Relaxed structures: GaAlO3

Films of GaAlO3 with (001) faces were cut to different thicknesses. Each has the bulk's composition, and bare surfaces. Indices refer to the conventional cell of the ordered crystal (C2/m). The in-plane lattice was held at the bulk's, and all atoms relaxed.

GaAlO3 (C2/m), relaxed in PBE (VASP):
{"group": "C2/m", "cell": {"a": 12.164, "b": 2.992, "c": 5.785, "beta": 104.26}, "sites": [["Al", "4i", 0.1601, 0.5, 0.3181], ["Ga", "4i", 0.091, 0, 0.7968], ["O", "4i", 0.0017, 0.5, 0.26], ["O", "4i", 0.1645, 0, 0.1181], ["O", "4i", 0.1756, 0, 0.5615]]}

The (001) surface of GaAlO3 (C2/m), 5.6 Å film, relaxed in PBE (VASP):
10
Lattice="2.992 0 0 -1.496 6.0821 0 0 0 17.2824" pbc="T T F"
O 0 2.5 6.571
O 0 5.61 6.819
Ga 1.496 4.513 7.068
Al 1.496 1.699 7.435
O 0 1.179 8.638
O 1.496 3.478 8.644
Al 0 2.958 9.847
Ga 0 0.144 10.215
O 0 5.129 10.463
O 1.496 2.157 10.711

The (001) surface of GaAlO3 (C2/m), 11.2 Å film, relaxed in PBE (VASP):
20
Lattice="2.992 0 0 -1.496 6.0821 0 0 0 22.8893" pbc="T T F"
O 0 2.177 6.479
O 0 5.782 6.872
Ga 1.496 4.794 7.205
Al 1.496 1.729 7.333
O 1.496 3.414 8.388
O 0 1.353 8.937
Al 0 3.137 9.692
O 0 5.04 9.899
Ga 0 0.024 10.257
O 1.496 2.837 10.814
O 0 0.395 12.075
Ga 1.496 3.208 12.633
O 0 4.273 12.99
Al 1.496 0.094 13.198
O 1.496 1.879 13.953
O 1.496 5.899 14.501
Al 0 1.503 15.556
Ga 1.496 4.52 15.684
O 0 3.531 16.017
O 1.496 1.054 16.41

The (001) surface of GaAlO3 (C2/m), 16.8 Å film, relaxed in PBE (VASP):
30
Lattice="2.992 0 0 -1.496 6.0821 0 0 0 28.4962" pbc="T T F"
O 0 2.166 6.479
O 0 5.783 6.872
Ga 1.496 4.802 7.215
Al 1.496 1.723 7.329
O 1.496 3.412 8.384
O 0 1.347 8.941
Al 0 3.133 9.683
O 0 5.04 9.898
Ga 0 0.026 10.273
O 1.496 2.825 10.807
O 0 0.4 12.095
Ga 1.496 3.266 12.603
O 0 4.313 12.902
Al 1.496 0.076 13.216
O 1.496 1.894 13.908
O 1.496 5.994 14.588
Al 0 1.73 15.28
O 0 3.575 15.594
Ga 1.496 4.622 15.894
O 1.496 1.406 16.401
O 1.496 5.063 17.69
Ga 1.496 1.78 18.223
O 0 2.848 18.598
Al 0 4.755 18.813
O 1.496 0.459 19.555
O 1.496 4.476 20.112
Al 0 0.083 21.167
Ga 1.496 3.086 21.281
O 0 2.106 21.625
O 0 5.722 22.017

The (001) surface of GaAlO3 (C2/m), 22.4 Å film, relaxed in PBE (VASP):
40
Lattice="2.992 0 0 -1.496 6.0821 0 0 0 34.103" pbc="T T F"
O 0 2.16 6.476
O 0 5.779 6.869
Ga 1.496 4.799 7.215
Al 1.496 1.718 7.325
O 1.496 3.407 8.381
O 0 1.342 8.939
Al 0 3.128 9.68
O 0 5.036 9.896
Ga 0 0.022 10.272
O 1.496 2.82 10.803
O 0 0.395 12.095
Ga 1.496 3.264 12.598
O 0 4.31 12.897
Al 1.496 0.07 13.216
O 1.496 1.892 13.904
O 1.496 5.991 14.589
Al 0 1.732 15.27
O 0 3.579 15.59
Ga 1.496 4.627 15.909
O 1.496 1.398 16.392
O 1.496 5.065 17.711
Ga 1.496 1.835 18.194
O 0 2.883 18.513
Al 0 4.731 18.833
O 1.496 0.471 19.514
O 1.496 4.57 20.199
Al 0 0.311 20.887
O 0 2.153 21.206
Ga 1.496 3.199 21.505
O 0 6.068 22.008
O 1.496 3.643 23.3
Ga 1.496 0.359 23.831
O 0 1.427 24.207
Al 0 3.335 24.423
O 0 5.12 25.164
O 1.496 3.056 25.722
Al 1.496 4.745 26.778
Ga 1.496 1.664 26.888
O 0 0.684 27.234
O 0 4.303 27.627
